Tm3Cr7Si2 (P63/mmc)

The starting structure is that of Tm3Ni7B2 (P63/mmc), with Ni replaced by Cr, and B replaced by Si.

Method
VASP relaxed the atoms and the lattice in PBE, with PBE PAW potentials (Si, Cr_pv, Tm_3), a 520 eV cutoff, Gaussian smearing of 0.1 eV and 6×6×2 k-points along the computed cell's own vectors. The spins are collinear and spin–orbit coupling is left out, so no moment has an orbital part. An atom's moment is the part within a sphere round it, so the atoms' moments needn't add up to the cell's.

Computing times, on virtual CPUs of a shared server
Method | k-points | Work | Runs | Total CPU time
PBE (VASP) | 6×6×2 | 1 cell of 24 atoms, relaxed | 5 | 8.8 h
A total includes any relaxation, mostly from another method's geometry, and further runs for band edges, spin states, other properties or references, whose cells and meshes can differ.

The 4f electrons of Tm are frozen in the core, as in Tm³⁺, so no computed moment includes theirs. By Hund's rules the free ion has 7 μB, from spin and orbit together, and a crystal's field can lower that. The PBE formation energy is against the pure elements, each relaxed by the same method, and has no fitted corrections. In a test on known compounds, such values lay typically 0.05 eV per atom from measured enthalpies, and over 0.18 in one case of ten. It doesn't show whether the crystal is stable against other compounds.

Structure
The crystal is hexagonal, P63/mmc (No. 194), with a = 5.133 Å, c = 16.247 Å. These and the sites are of the conventional cell, and the computed one has 24 atoms.

Element | Site | Position | Spin moment in PBE, without the 4f electrons of Tm (μB)
Si | 2c | 1/3, 2/3, 1/4 | 0.00
Si | 2b | 0, 0, 1/4 | 0.00
Cr | 2a | 0, 0, 0 | 0.01
Cr | 12k | 0.1680, 0.3360, 0.1280 | 0.00
Tm | 4f | 2/3, 1/3, 0.0382 | 0.00
Tm | 2d | 2/3, 1/3, 1/4 | 0.00

Results
Property | Method and value
Net spin moment of the 24-atom cell, without the 4f electrons of Tm | PBE gives 0.01 μB
Formation energy | PBE gives −0.023 eV/atom
Volume | PBE gives 15.44 Å³ per atom

In PBE the state given has no atom with a moment of 0.1 μB or more, and no gap or one of under 0.1 eV. Its spins started with sizes of 3 μB on Cr. The crystal was first relaxed from a start with parallel spins, and two other patterns of signs were then tried at that geometry. Both ended with much the same moments as the first. An order that wasn't tried may lie lower. The relaxation kept the symmetry of the atoms and their starting spins. Any distortions of under 0.02 Å were then averaged out.